Relaxed structures: NaLiNb2O6

One point defect at a time was put into NaLiNb2O6: Li vacancy; Nb vacancy (site 2 of 2); Li interstitial. The perfect cell has 40 atoms. Its lattice was held, and the atoms relaxed.

A neutral Nb vacancy (site 2 of 2) in NaLiNb2O6 (R3), 40-atom cell, spin-polarized, relaxed in PBEsol (Quantum ESPRESSO):
{"group": "R3", "cell": {"a": 10.683, "c": 13.815}, "sites": [["Li", "3a", 0, 0, 0.725], ["Li", "9b", 0.0135, 0.514, 0.7805], ["Na", "3a", 0, 0, 0.2849], ["Na", "9b", 0.0036, 0.4958, 0.2581], ["Nb", "3a", 0, 0, 0.0028], ["Nb", "9b", 0.0039, 0.496, 0.4964], ["Nb", "9b", 0.0109, 0.5201, 0.0052], ["O", "9b", 0.0084, 0.7116, 0.2273], ["O", "9b", 0.0105, 0.8101, 0.7316], ["O", "9b", 0.0116, 0.8374, 0.4021], ["O", "9b", 0.0148, 0.2294, 0.2324], ["O", "9b", 0.0407, 0.3673, 0.404], ["O", "9b", 0.0471, 0.1659, 0.9051], ["O", "9b", 0.095, 0.0189, 0.5752], ["O", "9b", 0.1696, 0.1324, 0.0701]]}

A neutral Li interstitial in NaLiNb2O6 (R3), 40-atom cell, relaxed in PBEsol (Quantum ESPRESSO):
{"group": "R3", "cell": {"a": 10.683, "c": 13.815}, "sites": [["Li", "3a", 0, 0, 0.159], ["Li", "3a", 0, 0, 0.3164], ["Li", "9b", 0.0035, 0.5011, 0.2803], ["Na", "3a", 0, 0, 0.7465], ["Na", "9b", 0.1657, 0.334, 0.0891], ["Nb", "3a", 0, 0, 0.5065], ["Nb", "3a", 0, 0, 0.9742], ["Nb", "9b", 0.0055, 0.502, 0.9952], ["Nb", "9b", 0.1693, 0.3413, 0.8255], ["O", "9b", 0.0008, 0.3002, 0.2358], ["O", "9b", 0.0021, 0.8152, 0.2354], ["O", "9b", 0.0035, 0.7109, 0.733], ["O", "9b", 0.0045, 0.2177, 0.7329], ["O", "9b", 0.0307, 0.8625, 0.8991], ["O", "9b", 0.0433, 0.1615, 0.4054], ["O", "9b", 0.1645, 0.0453, 0.0666], ["O", "9b", 0.1683, 0.1381, 0.5736]]}
